Relaxed structures: Sc2ZnIn

In Sc2ZnIn, a fraction x of the Sc atoms was replaced by Lu. Every composition used one cell of 8 atoms with 4 of these sites, and the atoms and the lattice relaxed.

Sc2ZnIn (P4/mmm), relaxed in r2SCAN+D3(BJ)-ATM:
{"group": "P4/mmm", "cell": {"a": 3.402, "c": 6.925}, "sites": [["In", "1d", 0.5, 0.5, 0.5], ["Sc", "2g", 0, 0, 0.2286], ["Zn", "1c", 0.5, 0.5, 0]]}

Sc2ZnIn (P4/mmm), relaxed in HSE12s:
{"group": "P4/mmm", "cell": {"a": 3.447, "c": 6.964}, "sites": [["In", "1d", 0.5, 0.5, 0.5], ["Sc", "2g", 0, 0, 0.2309], ["Zn", "1c", 0.5, 0.5, 0]]}

Sc2ZnIn (P4/mmm), relaxed in HSE06:
{"group": "P4/mmm", "cell": {"a": 3.436, "c": 6.953}, "sites": [["In", "1d", 0.5, 0.5, 0.5], ["Sc", "2g", 0, 0, 0.2298], ["Zn", "1c", 0.5, 0.5, 0]]}

LuSc3Zn2In2 (I4mm), relaxed in PBEsol:
{"group": "I4mm", "cell": {"a": 4.822, "c": 13.961}, "sites": [["In", "4b", 0, 0.5, 0.2533], ["Lu", "2a", 0, 0, 0.1142], ["Sc", "2a", 0, 0, 0.3875], ["Sc", "2a", 0, 0, 0.6149], ["Sc", "2a", 0, 0, 0.884], ["Zn", "4b", 0, 0.5, 0.4965]]}

LuSc3Zn2In2 (I4mm), relaxed in r2SCAN+D3(BJ)-ATM:
{"group": "I4mm", "cell": {"a": 4.854, "c": 13.987}, "sites": [["In", "4b", 0, 0.5, 0.2532], ["Lu", "2a", 0, 0, 0.1142], ["Sc", "2a", 0, 0, 0.3875], ["Sc", "2a", 0, 0, 0.6151], ["Sc", "2a", 0, 0, 0.8837], ["Zn", "4b", 0, 0.5, 0.4965]]}

LuSc3Zn2In2 (I4mm), relaxed in HSE12s:
{"group": "I4mm", "cell": {"a": 4.926, "c": 14.109}, "sites": [["In", "4b", 0, 0.5, 0.2539], ["Lu", "2a", 0, 0, 0.1155], ["Sc", "2a", 0, 0, 0.3869], ["Sc", "2a", 0, 0, 0.6166], ["Sc", "2a", 0, 0, 0.8821], ["Zn", "4b", 0, 0.5, 0.4956]]}

LuSc3Zn2In2 (I4mm), relaxed in HSE06:
{"group": "I4mm", "cell": {"a": 4.911, "c": 14.059}, "sites": [["In", "4b", 0, 0.5, 0.2538], ["Lu", "2a", 0, 0, 0.1151], ["Sc", "2a", 0, 0, 0.3871], ["Sc", "2a", 0, 0, 0.6159], ["Sc", "2a", 0, 0, 0.8828], ["Zn", "4b", 0, 0.5, 0.4957]]}

LuScZnIn (I4/mmm), relaxed in PBEsol:
{"group": "I4/mmm", "cell": {"a": 4.865, "c": 14.103}, "sites": [["In", "4c", 0, 0.5, 0], ["Lu", "4e", 0, 0, 0.1374], ["Sc", "4e", 0, 0, 0.3668], ["Zn", "4d", 0, 0.5, 0.25]]}

LuScZnIn (I4/mmm), relaxed in r2SCAN+D3(BJ)-ATM:
{"group": "I4/mmm", "cell": {"a": 4.898, "c": 14.119}, "sites": [["In", "4c", 0, 0.5, 0], ["Lu", "4e", 0, 0, 0.1375], ["Sc", "4e", 0, 0, 0.3672], ["Zn", "4d", 0, 0.5, 0.25]]}

LuScZnIn (I4/mmm), relaxed in HSE12s:
{"group": "I4/mmm", "cell": {"a": 4.978, "c": 14.277}, "sites": [["In", "4c", 0, 0.5, 0], ["Lu", "4e", 0, 0, 0.1366], ["Sc", "4e", 0, 0, 0.3692], ["Zn", "4d", 0, 0.5, 0.25]]}

LuScZnIn (I4/mmm), relaxed in HSE06:
{"group": "I4/mmm", "cell": {"a": 4.962, "c": 14.218}, "sites": [["In", "4c", 0, 0.5, 0], ["Lu", "4e", 0, 0, 0.1367], ["Sc", "4e", 0, 0, 0.3684], ["Zn", "4d", 0, 0.5, 0.25]]}

Lu3ScZn2In2 (I4mm), relaxed in PBEsol:
{"group": "I4mm", "cell": {"a": 4.901, "c": 14.262}, "sites": [["In", "4b", 0, 0.5, 0.2529], ["Lu", "2a", 0, 0, 0.113], ["Lu", "2a", 0, 0, 0.3858], ["Lu", "2a", 0, 0, 0.6164], ["Sc", "2a", 0, 0, 0.885], ["Zn", "4b", 0, 0.5, 0.497]]}

Lu3ScZn2In2 (I4mm), relaxed in r2SCAN+D3(BJ)-ATM:
{"group": "I4mm", "cell": {"a": 4.939, "c": 14.255}, "sites": [["In", "4b", 0, 0.5, 0.2529], ["Lu", "2a", 0, 0, 0.1131], ["Lu", "2a", 0, 0, 0.3856], ["Lu", "2a", 0, 0, 0.6168], ["Sc", "2a", 0, 0, 0.8847], ["Zn", "4b", 0, 0.5, 0.497]]}

Lu3ScZn2In2 (I4mm), relaxed in HSE12s:
{"group": "I4mm", "cell": {"a": 5.032, "c": 14.429}, "sites": [["In", "4b", 0, 0.5, 0.2536], ["Lu", "2a", 0, 0, 0.1141], ["Lu", "2a", 0, 0, 0.3842], ["Lu", "2a", 0, 0, 0.6191], ["Sc", "2a", 0, 0, 0.8833], ["Zn", "4b", 0, 0.5, 0.4961]]}

Lu3ScZn2In2 (I4mm), relaxed in HSE06:
{"group": "I4mm", "cell": {"a": 5.012, "c": 14.385}, "sites": [["In", "4b", 0, 0.5, 0.2535], ["Lu", "2a", 0, 0, 0.1139], ["Lu", "2a", 0, 0, 0.3846], ["Lu", "2a", 0, 0, 0.6183], ["Sc", "2a", 0, 0, 0.8838], ["Zn", "4b", 0, 0.5, 0.4962]]}

Lu2ZnIn (P4/mmm), relaxed in r2SCAN:
{"group": "P4/mmm", "cell": {"a": 3.532, "c": 7.239}, "sites": [["In", "1d", 0.5, 0.5, 0.5], ["Lu", "2g", 0, 0, 0.2301], ["Zn", "1c", 0.5, 0.5, 0]]}

Lu2ZnIn (P4/mmm), relaxed in PBEsol:
{"group": "P4/mmm", "cell": {"a": 3.489, "c": 7.218}, "sites": [["In", "1d", 0.5, 0.5, 0.5], ["Lu", "2g", 0, 0, 0.2295], ["Zn", "1c", 0.5, 0.5, 0]]}

Lu2ZnIn (P4/mmm), relaxed in r2SCAN+D3(BJ)-ATM:
{"group": "P4/mmm", "cell": {"a": 3.518, "c": 7.205}, "sites": [["In", "1d", 0.5, 0.5, 0.5], ["Lu", "2g", 0, 0, 0.2302], ["Zn", "1c", 0.5, 0.5, 0]]}

Lu2ZnIn (P4/mmm), relaxed in HSE12s:
{"group": "P4/mmm", "cell": {"a": 3.595, "c": 7.295}, "sites": [["In", "1d", 0.5, 0.5, 0.5], ["Lu", "2g", 0, 0, 0.2334], ["Zn", "1c", 0.5, 0.5, 0]]}

Lu2ZnIn (P4/mmm), relaxed in HSE06:
{"group": "P4/mmm", "cell": {"a": 3.579, "c": 7.272}, "sites": [["In", "1d", 0.5, 0.5, 0.5], ["Lu", "2g", 0, 0, 0.2325], ["Zn", "1c", 0.5, 0.5, 0]]}
